Relaxed structures: In3GaTe2Se2

In In3GaTe2Se2, one In atom in 12 (next to 1 In and 3 Te) was replaced by Ge, Cd or Pb. All runs used one cell of 32 atoms, in which the atoms and the lattice relaxed.

In3GaTe2Se2 (P3m1), relaxed in r2SCAN+D3(BJ):
{"group": "P3m1", "cell": {"a": 4.111, "c": 17.131}, "sites": [["Ga", "1c", "2/3", "1/3", 0.0778], ["In", "1b", "1/3", "2/3", 0.4134], ["In", "1b", "1/3", "2/3", 0.5755], ["In", "1c", "2/3", "1/3", 0.9252], ["Se", "1a", 0, 0, 0.8543], ["Se", "1c", "2/3", "1/3", 0.342], ["Te", "1a", 0, 0, 0.15], ["Te", "1c", "2/3", "1/3", 0.6618]]}

Ge substituting for In (next to 1 In and 3 Te) in In3GaTe2Se2 (P3m1), 1 in 12, spin-polarized, relaxed in r2SCAN+D3(BJ):
{"group": "P3m1", "cell": {"a": 8.199, "c": 17.12}, "sites": [["Ga", "1c", "2/3", "1/3", 0.9225], ["Ga", "3d", 0.1668, 0.3336, 0.9225], ["Ge", "1a", 0, 0, 0.4148], ["In", "1a", 0, 0, 0.5805], ["In", "1c", "2/3", "1/3", 0.0751], ["In", "3d", 0.0002, 0.5001, 0.5883], ["In", "3d", 0.1668, 0.3336, 0.0751], ["In", "3d", 0.5023, 0.0046, 0.4262], ["Se", "1b", "1/3", "2/3", 0.1471], ["Se", "1c", "2/3", "1/3", 0.6594], ["Se", "3d", 0.1662, 0.3324, 0.6577], ["Se", "3d", 0.3331, 0.1666, 0.1465], ["Te", "1b", "1/3", "2/3", 0.8496], ["Te", "1c", "2/3", "1/3", 0.3363], ["Te", "3d", 0.1661, 0.3322, 0.3386], ["Te", "3d", 0.3333, 0.1666, 0.8501]]}

Ge substituting for In (next to 1 In and 3 Te) in In3GaTe2Se2 (P3m1), 1 in 12, spin-polarized, relaxed in PBE+D3(BJ):
{"group": "P3m1", "cell": {"a": 8.227, "c": 16.761}, "sites": [["Ga", "1c", "2/3", "1/3", 0.9205], ["Ga", "3d", 0.1669, 0.3338, 0.9204], ["Ge", "1a", 0, 0, 0.4127], ["In", "1a", 0, 0, 0.5818], ["In", "1c", "2/3", "1/3", 0.0772], ["In", "3d", 0.1669, 0.3338, 0.077], ["In", "3d", 0.5002, 0.0003, 0.5904], ["In", "3d", 0.5027, 0.0053, 0.4243], ["Se", "1b", "1/3", "2/3", 0.1523], ["Se", "1c", "2/3", "1/3", 0.6646], ["Se", "3d", 0.1658, 0.3315, 0.6622], ["Se", "3d", 0.3327, 0.1664, 0.1513], ["Te", "1b", "1/3", "2/3", 0.8446], ["Te", "1c", "2/3", "1/3", 0.331], ["Te", "3d", 0.166, 0.3321, 0.334], ["Te", "3d", 0.3331, 0.1666, 0.8454]]}

Cd substituting for In (next to 1 In and 3 Te) in In3GaTe2Se2 (P3m1), 1 in 12, relaxed in r2SCAN+D3(BJ):
{"group": "P3m1", "cell": {"a": 8.207, "c": 17.01}, "sites": [["Cd", "1a", 0, 0, 0.4257], ["Ga", "1c", "2/3", "1/3", 0.9212], ["Ga", "3d", 0.1666, 0.3333, 0.9212], ["In", "1a", 0, 0, 0.5847], ["In", "1c", "2/3", "1/3", 0.0751], ["In", "3d", 0.0046, 0.5023, 0.5882], ["In", "3d", 0.0065, 0.5032, 0.4242], ["In", "3d", 0.1668, 0.3335, 0.075], ["Se", "1b", "1/3", "2/3", 0.146], ["Se", "1c", "2/3", "1/3", 0.6569], ["Se", "3d", 0.1667, 0.3335, 0.6613], ["Se", "3d", 0.3333, 0.1666, 0.1462], ["Te", "1b", "1/3", "2/3", 0.8488], ["Te", "1c", "2/3", "1/3", 0.3404], ["Te", "3d", 0.1661, 0.3322, 0.3358], ["Te", "3d", 0.3334, 0.1667, 0.8486]]}

Cd substituting for In (next to 1 In and 3 Te) in In3GaTe2Se2 (P3m1), 1 in 12, relaxed in PBE+D3(BJ):
{"group": "P3m1", "cell": {"a": 8.224, "c": 16.727}, "sites": [["Cd", "1a", 0, 0, 0.4238], ["Ga", "1c", "2/3", "1/3", 0.9195], ["Ga", "3d", 0.1667, 0.3334, 0.9195], ["In", "1a", 0, 0, 0.5859], ["In", "1c", "2/3", "1/3", 0.0767], ["In", "3d", 0.0047, 0.5023, 0.5899], ["In", "3d", 0.0065, 0.5032, 0.4226], ["In", "3d", 0.1669, 0.3337, 0.0766], ["Se", "1b", "1/3", "2/3", 0.1505], ["Se", "1c", "2/3", "1/3", 0.6612], ["Se", "3d", 0.1666, 0.3332, 0.6655], ["Se", "3d", 0.3332, 0.1666, 0.1506], ["Te", "1b", "1/3", "2/3", 0.8445], ["Te", "1c", "2/3", "1/3", 0.3361], ["Te", "3d", 0.1658, 0.3317, 0.3316], ["Te", "3d", 0.3334, 0.1667, 0.8444]]}

Pb substituting for In (next to 1 In and 3 Te) in In3GaTe2Se2 (P3m1), 1 in 12, spin-polarized, relaxed in r2SCAN+D3(BJ):
{"group": "P3m1", "cell": {"a": 8.246, "c": 17.219}, "sites": [["Ga", "1c", "2/3", "1/3", 0.9223], ["Ga", "3d", 0.1661, 0.3323, 0.9224], ["In", "1a", 0, 0, 0.6014], ["In", "1c", "2/3", "1/3", 0.0744], ["In", "3d", 0.0036, 0.5018, 0.5861], ["In", "3d", 0.0051, 0.5025, 0.4237], ["In", "3d", 0.1659, 0.3318, 0.0741], ["Pb", "1a", 0, 0, 0.424], ["Se", "1b", "1/3", "2/3", 0.1429], ["Se", "1c", "2/3", "1/3", 0.6538], ["Se", "3d", 0.1729, 0.3457, 0.6622], ["Se", "3d", 0.3335, 0.1668, 0.1449], ["Te", "1b", "1/3", "2/3", 0.8519], ["Te", "1c", "2/3", "1/3", 0.3414], ["Te", "3d", 0.1719, 0.3438, 0.3322], ["Te", "3d", 0.3335, 0.1667, 0.8504]]}

Pb substituting for In (next to 1 In and 3 Te) in In3GaTe2Se2 (P3m1), 1 in 12, spin-polarized, relaxed in PBE+D3(BJ):
{"group": "P3m1", "cell": {"a": 8.272, "c": 16.86}, "sites": [["Ga", "1c", "2/3", "1/3", 0.9204], ["Ga", "3d", 0.1659, 0.3318, 0.9203], ["In", "1a", 0, 0, 0.6025], ["In", "1c", "2/3", "1/3", 0.0766], ["In", "3d", 0.0027, 0.5013, 0.5882], ["In", "3d", 0.0041, 0.502, 0.422], ["In", "3d", 0.1656, 0.3312, 0.076], ["Pb", "1a", 0, 0, 0.4218], ["Se", "1b", "1/3", "2/3", 0.1473], ["Se", "1c", "2/3", "1/3", 0.6592], ["Se", "3d", 0.1725, 0.345, 0.6665], ["Se", "3d", 0.3333, 0.1667, 0.1499], ["Te", "1b", "1/3", "2/3", 0.8475], ["Te", "1c", "2/3", "1/3", 0.3362], ["Te", "3d", 0.1721, 0.3442, 0.3276], ["Te", "3d", 0.3336, 0.1668, 0.8456]]}
